Crystal record: InGaAl5P7 (R3m)

The starting structure is that of AlP (F-43m), with 1/7 of the Al replaced by In and 1/7 of the Al replaced by Ga in one ordered arrangement.

The geometry is from HSE06 (our DFT code, 420 eV cutoff) under symmetry constraints. Values from r2SCAN (our DFT code) and the machine-learned potential PET-OMat-S follow a separate relaxation.

Computing times, on virtual CPUs of a shared AMD EPYC server
Method | k-points | One run
HSE06 (our DFT code) | 7×7×7 | 1.7 min on 12 CPUs
r2SCAN (our DFT code) | 7×7×7 | 2.5 min on 1 CPU
r2SCAN+rVV10 (our DFT code) | 7×7×7 | 69 s on 8 CPUs
SCAN+rVV10 (VASP) | 7×7×7 | not given
revPBE0 (our DFT code) | 4×4×4 | 1.8 min on 2 CPUs
PET-OMat-S | n/a | under 1 s on 1 CPU
One run is the wall time to compute the 14-atom cell from scratch, at fixed geometry with those k-points, plus any analysis of its bands, orbitals and charges, which differs between methods. Semilocal runs correct the energies, forces and stresses of revPBE0 (our DFT code) for a coarse k-mesh, and a single run's time leaves them out.

The formation energy's elemental references include orthorhombic P.

Band gap (eV): HSE06 gives 1.78, r2SCAN gives 1.43
Formation energy (eV/atom): HSE06 gives −0.631, r2SCAN gives −0.647, PET-OMat-S gives −0.528
Volume per atom (Å³): HSE06 gives 21.20, r2SCAN gives 21.21, PET-OMat-S gives 21.61
Bulk modulus (GPa): PET-OMat-S gives 78

In HSE06 the gap is indirect. revPBE0 typically makes a semiconductor's gap 0.6 eV too wide. The hybrid revPBE0 in our DFT code disagrees on the band gap, giving 2.56 eV.

At 0 K, PBEsol in our DFT code finds no imaginary vibration at the zone centre.

The crystal is trigonal (R3m). Its primitive cell in extended XYZ format, in Å:
14
Lattice="-1.956 3.388 0 -1.956 -3.388 0 1.956 -1.1293 22.3885" pbc="T T T"
Al 0 0 0.138
Al 0 -2.259 15.851
Al -1.956 -1.129 12.71
Al 0 0 9.564
Al -1.956 -1.129 3.281
P 0 0 21.761
P 0 -2.259 18.204
P -1.956 -1.129 15.083
P 0 0 11.937
P -1.956 1.129 8.797
P -1.956 -1.129 5.648
P 0 0 2.51
Ga -1.956 1.129 6.425
In 0 0 19.214